Relaxed structures: BaNi4O8

In BaNi4O8, one Ni atom in 8 (site 2 of 2) was replaced by Mg or Br. All runs used one cell of 26 atoms, in which the atoms and the lattice relaxed.

Mg substituting for Ni (site 2 of 2) in BaNi4O8 (R-3m), 1 in 8, spin-polarized, relaxed in r2SCAN:
{"group": "C2/m", "cell": {"a": 9.829, "b": 5.617, "c": 13.071, "beta": 106.71}, "sites": [["Ba", "4i", 0.2442, 0, 0.2523], ["Mg", "2d", 0, 0.5, 0.5], ["Ni", "2a", 0, 0, 0], ["Ni", "2b", 0, 0.5, 0], ["Ni", "2c", 0, 0, 0.5], ["Ni", "4e", 0.25, 0.25, 0], ["Ni", "4f", 0.25, 0.25, 0.5], ["O", "4i", 0.1357, 0, 0.9256], ["O", "4i", 0.1377, 0, 0.4244], ["O", "4i", 0.1461, 0.5, 0.4199], ["O", "4i", 0.1506, 0.5, 0.9173], ["O", "8j", 0.1174, 0.2625, 0.0771], ["O", "8j", 0.1195, 0.2355, 0.58]]}

Mg substituting for Ni (site 2 of 2) in BaNi4O8 (R-3m), 1 in 8, spin-polarized, relaxed in PBEsol:
{"group": "C2/m", "cell": {"a": 9.874, "b": 5.608, "c": 12.847, "beta": 106.26}, "sites": [["Ba", "4i", 0.2493, 0, 0.255], ["Mg", "2d", 0, 0.5, 0.5], ["Ni", "2a", 0, 0, 0], ["Ni", "2b", 0, 0.5, 0], ["Ni", "2c", 0, 0, 0.5], ["Ni", "4e", 0.25, 0.25, 0], ["Ni", "4f", 0.25, 0.25, 0.5], ["O", "4i", 0.1362, 0, 0.9232], ["O", "4i", 0.1395, 0, 0.4238], ["O", "4i", 0.1471, 0.5, 0.4184], ["O", "4i", 0.1498, 0.5, 0.9179], ["O", "8j", 0.1129, 0.2556, 0.0765], ["O", "8j", 0.1192, 0.2351, 0.5817]]}

Br substituting for Ni (site 2 of 2) in BaNi4O8 (R-3m), 1 in 8, spin-polarized, relaxed in r2SCAN:
{"group": "C2/m", "cell": {"a": 10.005, "b": 5.753, "c": 13.001, "beta": 102.87}, "sites": [["Ba", "4i", 0.2377, 0.5, 0.748], ["Br", "2a", 0, 0, 0], ["Ni", "2b", 0, 0.5, 0], ["Ni", "2c", 0, 0, 0.5], ["Ni", "2d", 0, 0.5, 0.5], ["Ni", "4e", 0.25, 0.25, 0], ["Ni", "4f", 0.25, 0.25, 0.5], ["O", "4i", 0.1438, 0, 0.9151], ["O", "4i", 0.1451, 0.5, 0.4256], ["O", "4i", 0.1538, 0, 0.4246], ["O", "4i", 0.1541, 0.5, 0.9268], ["O", "8j", 0.1098, 0.2636, 0.5754], ["O", "8j", 0.116, 0.2457, 0.0834]]}

Br substituting for Ni (site 2 of 2) in BaNi4O8 (R-3m), 1 in 8, spin-polarized, relaxed in PBEsol:
{"group": "C2/m", "cell": {"a": 9.992, "b": 5.747, "c": 12.714, "beta": 102.85}, "sites": [["Ba", "4i", 0.2362, 0.5, 0.7469], ["Br", "2a", 0, 0, 0], ["Ni", "2b", 0, 0.5, 0], ["Ni", "2c", 0, 0, 0.5], ["Ni", "2d", 0, 0.5, 0.5], ["Ni", "4e", 0.25, 0.25, 0], ["Ni", "4f", 0.25, 0.25, 0.5], ["O", "4i", 0.1454, 0.5, 0.4246], ["O", "4i", 0.1465, 0, 0.9153], ["O", "4i", 0.1475, 0.5, 0.9265], ["O", "4i", 0.1484, 0, 0.4237], ["O", "8j", 0.1064, 0.2544, 0.5761], ["O", "8j", 0.1153, 0.2482, 0.0858]]}
